Relaxed structures: Si3Ge5

In Si3Ge5, one Si atom in 12 (site 1 of 3) was replaced by Mn or Sb. All runs used one cell of 32 atoms, in which the atoms and the lattice relaxed.

Mn substituting for Si (site 1 of 3) in Si3Ge5 (P3m1), 1 in 12, spin-polarized, relaxed in PBE (GPAW):
{"group": "P3m1", "cell": {"a": 7.974, "c": 13.117}, "sites": [["Ge", "1a", 0, 0, 0.0865], ["Ge", "1a", 0, 0, 0.4125], ["Ge", "1b", "1/3", "2/3", 0.6573], ["Ge", "1c", "2/3", "1/3", 0.1549], ["Ge", "1c", "2/3", "1/3", 0.3454], ["Ge", "3d", 0.0005, 0.5003, 0.4129], ["Ge", "3d", 0.1665, 0.333, 0.3446], ["Ge", "3d", 0.1668, 0.3337, 0.1543], ["Ge", "3d", 0.3329, 0.1664, 0.6573], ["Ge", "3d", 0.5, 0.0001, 0.0868], ["Mn", "1a", 0, 0, 0.5981], ["Si", "1a", 0, 0, 0.9007], ["Si", "1b", "1/3", "2/3", 0.8452], ["Si", "3d", 0.3346, 0.1673, 0.8446], ["Si", "3d", 0.5002, 0.0004, 0.9015], ["Si", "3d", 0.501, 0.0019, 0.598]]}

Sb substituting for Si (site 1 of 3) in Si3Ge5 (P3m1), 1 in 12, relaxed in PBE (GPAW):
{"group": "P3m1", "cell": {"a": 8.063, "c": 13.124}, "sites": [["Ge", "1a", 0, 0, 0.0874], ["Ge", "1a", 0, 0, 0.3942], ["Ge", "1b", "1/3", "2/3", 0.6601], ["Ge", "1c", "2/3", "1/3", 0.1527], ["Ge", "1c", "2/3", "1/3", 0.3446], ["Ge", "3d", 0.1672, 0.3343, 0.1514], ["Ge", "3d", 0.1697, 0.3393, 0.3429], ["Ge", "3d", 0.3589, 0.1794, 0.6634], ["Ge", "3d", 0.5002, 0.0003, 0.0882], ["Ge", "3d", 0.5007, 0.0014, 0.4103], ["Sb", "1a", 0, 0, 0.5961], ["Si", "1a", 0, 0, 0.9009], ["Si", "1b", "1/3", "2/3", 0.8486], ["Si", "3d", 0.0001, 0.5, 0.9035], ["Si", "3d", 0.0036, 0.5018, 0.5953], ["Si", "3d", 0.3365, 0.1683, 0.85]]}
